Relaxed structures from a DFT study of interstitial Mg in GaAs (F-43m)

They can include metastable forms, forms that only their symmetry keeps from distorting, and reference structures, such as a clean host or a free molecule. Many lattices were held, and may come from another functional.

A supercell with the defect (32 As, 32 Ga and 1 Mg atoms, charge +2), relaxed in r2SCAN:
65
Lattice="0 11.3437 0 -11.3437 0 0 0 0 11.3437" pbc="T T T"
Mg -8.508 0.001 -0.001
Ga -5.563 0.002 -0.001
Ga -0.109 0.002 -0.001
Ga -2.836 2.841 -0.001
Ga -8.508 2.947 -0.001
Ga -5.668 5.673 -0.001
Ga -0.004 5.673 -0.001
Ga -8.508 8.4 -0.001
Ga -2.836 8.505 -0.001
As -4.236 1.438 1.436
As -7.072 4.273 1.435
As -1.43 4.267 1.408
As -9.944 7.074 1.435
As -4.242 7.079 1.408
As -1.435 9.909 1.435
As -9.974 1.468 1.465
As -7.042 9.879 1.466
Ga -2.836 0.001 2.839
Ga -5.664 2.845 2.843
Ga -8.508 5.673 2.839
Ga -2.836 5.673 2.844
Ga -0.008 8.501 2.843
Ga -8.508 0.002 2.944
Ga -0.076 2.913 2.911
Ga -5.596 8.433 2.911
As -7.072 1.438 4.271
As -1.43 1.41 4.265
As -9.917 4.267 4.265
As -4.251 4.258 4.256
As -7.099 7.079 4.265
As -1.421 7.089 4.256
As -9.944 9.909 4.271
As -4.242 9.936 4.265
Ga -5.668 0.001 5.671
Ga -0.004 0.001 5.671
Ga -8.508 2.841 5.671
Ga -2.836 2.845 5.671
Ga -5.664 5.673 5.671
Ga -0.009 5.673 5.671
Ga -8.508 8.505 5.671
Ga -2.836 8.501 5.671
As -9.944 1.438 7.072
As -4.242 1.41 7.077
As -7.099 4.267 7.077
As -1.421 4.258 7.086
As -9.917 7.079 7.077
As -4.252 7.089 7.087
As -7.072 9.909 7.072
As -1.43 9.936 7.077
Ga -8.508 0.002 8.398
Ga -5.596 2.913 8.431
Ga -0.076 8.433 8.431
Ga -2.836 0.001 8.503
Ga -0.009 2.846 8.499
Ga -8.508 5.673 8.503
Ga -2.836 5.673 8.499
Ga -5.664 8.501 8.499
As -1.436 1.438 9.907
As -7.042 1.468 9.877
As -9.944 4.273 9.907
As -4.242 4.267 9.934
As -7.072 7.074 9.907
As -1.43 7.079 9.934
As -9.974 9.879 9.876
As -4.237 9.909 9.907

A supercell with the defect (108 As, 108 Ga and 1 Mg atoms, charge +2), relaxed in r2SCAN:
217
Lattice="0 17.0155 0 -17.0155 0 0 0 0 17.0155" pbc="T T T"
Mg -14.179 0 0
Ga -11.225 0.001 0
Ga -5.672 0 0
Ga -0.12 -0.001 0.001
Ga -2.859 2.844 0.004
Ga -14.179 2.955 0
Ga -5.671 5.678 -0.001
Ga -0.008 5.695 0.004
Ga -14.179 8.508 0
Ga -8.502 8.508 -0.001
Ga -2.842 8.507 0
Ga -11.336 11.32 0.004
Ga -5.672 11.338 0
Ga -14.181 14.06 0.001
Ga -8.484 14.172 0.004
As -9.897 1.438 1.437
As -4.262 1.42 1.42
As -12.741 4.283 1.437
As -7.085 4.261 1.421
As -1.436 4.271 1.408
As -15.6 7.098 1.42
As -9.919 7.095 1.421
As -4.258 7.093 1.419
As -12.76 9.917 1.421
As -7.086 9.921 1.419
As -1.426 9.919 1.422
As -15.619 12.732 1.439
As -9.908 12.744 1.408
As -4.26 12.754 1.422
As -7.082 15.595 1.42
As -1.447 15.576 1.439
As -15.647 1.467 1.467
As -12.713 15.548 1.467
Ga -2.861 0.003 2.845
Ga -11.334 2.846 2.845
Ga -5.674 2.841 2.841
Ga -14.184 5.695 2.843
Ga -8.504 5.676 2.838
Ga -2.85 5.685 2.845
Ga -11.338 8.506 2.841
Ga -5.672 8.507 2.84
Ga -0.006 8.509 2.842
Ga -14.176 11.319 2.845
Ga -8.495 11.33 2.845
Ga -2.841 11.339 2.839
Ga -5.671 14.174 2.842
Ga -0.011 14.168 2.847
Ga -8.484 17.011 2.843
Ga -0.086 2.92 2.922
Ga -11.259 14.094 2.922
Ga -14.181 -0.001 2.956
As -12.742 1.437 4.282
As -7.085 1.421 4.261
As -1.437 1.406 4.272
As -15.588 4.271 4.271
As -9.921 4.259 4.259
As -4.257 4.256 4.257
As -12.759 7.094 4.261
As -7.089 7.09 4.256
As -1.422 7.092 4.258
As -15.602 9.92 4.262
As -9.923 9.922 4.257
As -4.256 9.924 4.257
As -12.774 12.743 4.272
As -7.088 12.758 4.258
As -1.425 12.755 4.261
As -15.619 15.576 4.283
As -9.908 15.607 4.271
As -4.26 15.593 4.262
Ga -5.672 0 5.678
Ga -0.009 0.003 5.697
Ga -14.184 2.844 5.695
Ga -8.504 2.839 5.675
Ga -2.85 2.845 5.685
Ga -11.341 5.676 5.675
Ga -5.673 5.676 5.675
Ga -0.009 5.685 5.685
Ga -14.18 8.507 5.678
Ga -8.504 8.506 5.675
Ga -2.84 8.509 5.676
Ga -11.335 11.33 5.685
Ga -5.671 11.34 5.676
Ga -0.003 11.339 5.677
Ga -14.176 14.171 5.697
Ga -8.495 14.171 5.685
Ga -2.841 14.176 5.677
Ga -11.336 17.011 5.695
As -15.6 1.42 7.098
As -9.919 1.421 7.094
As -4.258 1.417 7.094
As -12.759 4.261 7.094
As -7.089 4.256 7.09
As -1.421 4.256 7.093
As -15.598 7.093 7.094
As -9.924 7.091 7.09
As -4.255 7.09 7.091
As -12.763 9.921 7.094
As -7.089 9.924 7.091
As -1.421 9.924 7.092
As -15.602 12.754 7.096
As -9.923 12.758 7.093
As -4.256 12.758 7.092
As -12.76 15.595 7.098
As -7.086 15.597 7.094
As -1.426 15.593 7.096
Ga -14.179 0 8.508
Ga -8.502 0.001 8.507
Ga -2.842 0 8.508
Ga -11.337 2.842 8.505
Ga -5.671 2.841 8.507
Ga -0.005 2.841 8.51
Ga -14.179 5.678 8.507
Ga -8.503 5.676 8.505
Ga -2.839 5.676 8.509
Ga -11.339 8.508 8.507
Ga -5.672 8.508 8.508
Ga -0.004 8.507 8.508
Ga -14.18 11.338 8.508
Ga -8.504 11.34 8.509
Ga -2.84 11.34 8.507
Ga -11.338 14.174 8.51
Ga -5.672 14.175 8.508
Ga -0.006 14.174 8.507
As -12.759 1.421 9.917
As -7.085 1.418 9.921
As -1.425 1.421 9.921
As -15.601 4.261 9.921
As -9.922 4.258 9.922
As -4.255 4.256 9.925
As -12.762 7.094 9.921
As -7.089 7.091 9.925
As -1.42 7.09 9.925
As -15.598 9.921 9.922
As -9.924 9.925 9.925
As -4.255 9.924 9.925
As -12.759 12.755 9.921
As -7.089 12.759 9.925
As -1.422 12.758 9.924
As -15.6 15.595 9.918
As -9.919 15.595 9.921
As -4.258 15.597 9.922
Ga -11.335 0.005 11.32
Ga -5.671 0.001 11.338
Ga -14.174 2.845 11.319
Ga -8.493 2.847 11.329
Ga -2.839 2.839 11.34
Ga -11.333 5.687 11.329
Ga -5.669 5.676 11.339
Ga -0.002 5.676 11.34
Ga -14.179 8.508 11.338
Ga -8.503 8.51 11.339
Ga -2.839 8.506 11.34
Ga -11.341 11.34 11.34
Ga -5.673 11.34 11.34
Ga -0.009 11.33 11.331
Ga -14.184 14.172 11.32
Ga -8.504 14.178 11.34
Ga -2.85 14.171 11.331
Ga -0.008 17.011 11.32
As -15.616 1.438 12.733
As -9.907 1.409 12.743
As -12.77 4.273 12.743
As -15.588 12.744 12.744
As -12.741 15.579 12.733
As -1.436 15.607 12.744
As -4.259 1.421 12.755
As -7.086 4.258 12.758
As -1.423 4.259 12.757
As -15.601 7.095 12.755
As -9.922 7.094 12.758
As -4.255 7.091 12.76
As -12.759 9.921 12.755
As -7.089 9.925 12.76
As -1.421 9.922 12.759
As -9.921 12.757 12.757
As -4.257 12.758 12.759
As -7.085 15.595 12.755
Ga -14.179 0 14.061
Ga -11.257 2.923 14.093
Ga -0.086 14.094 14.095
Ga -8.484 0.005 14.171
Ga -5.669 2.842 14.173
Ga -0.009 2.846 14.17
Ga -14.174 5.696 14.171
Ga -8.493 5.687 14.169
Ga -2.839 5.676 14.177
Ga -11.338 8.511 14.173
Ga -5.671 8.508 14.174
Ga -0.005 8.506 14.174
Ga -14.184 11.32 14.172
Ga -8.504 11.34 14.177
Ga -2.849 11.33 14.171
Ga -11.334 14.17 14.17
Ga -5.674 14.174 14.174
Ga -2.859 17.011 14.171
As -12.71 1.47 15.546
As -15.647 15.548 15.548
As -7.081 1.421 15.595
As -1.446 1.437 15.578
As -15.616 4.283 15.577
As -9.907 4.273 15.606
As -4.259 4.261 15.594
As -12.759 7.099 15.595
As -7.085 7.094 15.597
As -1.425 7.094 15.595
As -15.6 9.917 15.596
As -9.919 9.921 15.594
As -4.258 9.921 15.598
As -12.742 12.734 15.578
As -1.437 12.743 15.61
As -7.085 12.755 15.595
As -9.897 15.579 15.577
As -4.262 15.595 15.596
Ga -8.484 2.845 17.01
Ga -11.335 5.696 17.01
Ga -0.009 11.319 17.012
Ga -2.861 14.171 17.012

A supercell with the defect (32 As, 32 Ga and 1 Mg atoms, charge +2), relaxed in HSE06 with r2SCAN's correction to the forces for the k-mesh:
65
Lattice="0 11.3332 0 -11.3332 0 0 0 0 11.3332" pbc="T T T"
Ga -5.562 0 0
Ga -0.107 0 0
Ga -2.834 2.836 0.001
Ga -8.5 2.938 0
Ga -5.664 5.666 0.001
Ga -0.004 5.666 0.001
Ga -8.5 8.394 0
Ga -2.834 8.496 0.001
Mg -8.501 11.332 0
As -4.234 1.434 1.435
As -7.066 4.266 1.435
As -1.428 4.262 1.407
As -9.934 7.067 1.434
As -4.238 7.071 1.407
As -1.433 9.899 1.434
As -9.965 1.465 1.464
As -7.035 9.869 1.465
Ga -2.834 -0.001 2.837
Ga -5.659 2.841 2.842
Ga -8.501 5.666 2.837
Ga -2.834 5.666 2.842
Ga -0.008 8.492 2.842
Ga -8.5 0 2.94
Ga -0.077 2.909 2.911
Ga -5.591 8.422 2.911
As -7.065 1.435 4.267
As -1.429 1.407 4.262
As -9.907 4.262 4.262
As -4.247 4.253 4.253
As -7.093 7.071 4.262
As -1.419 7.081 4.252
As -9.934 9.899 4.266
As -4.238 9.926 4.262
Ga -5.664 -0.001 5.667
Ga -0.004 -0.001 5.667
Ga -8.501 2.836 5.667
Ga -2.834 2.841 5.667
Ga -5.659 5.666 5.667
Ga -0.009 5.666 5.667
Ga -8.5 8.496 5.667
Ga -2.834 8.491 5.667
As -9.935 1.435 7.067
As -4.238 1.407 7.071
As -7.093 4.262 7.072
As -1.419 4.253 7.08
As -9.907 7.071 7.071
As -4.247 7.081 7.081
As -7.066 9.899 7.067
As -1.428 9.926 7.071
Ga -8.5 0 8.395
Ga -5.59 2.909 8.423
Ga -0.077 8.422 8.424
Ga -2.834 -0.001 8.498
Ga -0.009 2.841 8.492
Ga -8.501 5.666 8.498
Ga -2.834 5.666 8.492
Ga -5.659 8.491 8.493
As -1.434 1.435 9.899
As -7.036 1.465 9.869
As -9.935 4.266 9.899
As -4.238 4.262 9.926
As -7.066 7.066 9.899
As -1.429 7.071 9.926
As -9.965 9.869 9.868
As -4.234 9.899 9.899

A supercell with the defect (32 As, 32 Ga and 1 Mg atoms, charge +2), relaxed in PBEsol with r2SCAN's correction to the forces for the k-mesh:
65
Lattice="0 11.3667 0 -11.3667 0 0 0 0 11.3667" pbc="T T T"
Mg -8.526 -0.001 0
Ga -5.584 0 0
Ga -0.101 0 0
Ga -2.842 2.842 0.001
Ga -8.525 2.941 0
Ga -5.683 5.683 0.001
Ga -0.001 5.682 0.001
Ga -8.526 8.424 0
Ga -2.843 8.524 0.001
As -4.246 1.44 1.439
As -7.086 4.278 1.439
As -1.434 4.276 1.409
As -9.964 7.089 1.439
As -4.249 7.091 1.409
As -1.436 9.927 1.439
As -9.999 1.474 1.473
As -7.051 9.894 1.474
Ga -8.526 5.682 2.843
Ga -2.843 11.365 2.843
Ga -8.526 0 2.942
Ga -5.675 2.85 2.851
Ga -0.082 2.92 2.924
Ga -2.842 5.683 2.851
Ga -5.604 8.442 2.924
Ga -0.009 8.516 2.851
As -7.086 1.44 4.278
As -1.435 1.407 4.276
As -9.934 4.276 4.276
As -4.259 4.266 4.265
As -7.117 7.09 4.276
As -1.424 7.101 4.265
As -9.964 9.928 4.278
As -4.25 9.957 4.276
Ga -5.683 -0.001 5.684
Ga -8.526 2.842 5.684
Ga -2.842 2.85 5.684
Ga -5.675 5.683 5.684
Ga -0.009 5.683 5.684
Ga -8.526 8.524 5.685
Ga -2.842 8.516 5.684
Ga -0.001 11.365 5.685
As -9.964 1.44 7.088
As -4.249 1.409 7.09
As -7.116 4.276 7.091
As -1.424 4.266 7.101
As -9.934 7.091 7.091
As -4.26 7.102 7.101
As -7.086 9.928 7.088
As -1.434 9.957 7.091
Ga -8.525 0 8.425
Ga -5.602 2.923 8.444
Ga -0.082 8.442 8.446
Ga -2.842 -0.001 8.525
Ga -0.009 2.85 8.517
Ga -8.526 5.683 8.525
Ga -2.842 5.683 8.517
Ga -5.675 8.516 8.517
As -1.436 1.44 9.927
As -7.05 1.475 9.892
As -9.964 4.279 9.927
As -7.086 7.089 9.927
As -9.999 9.893 9.892
As -4.247 9.928 9.927
As -4.249 4.276 9.958
As -1.435 7.09 9.959
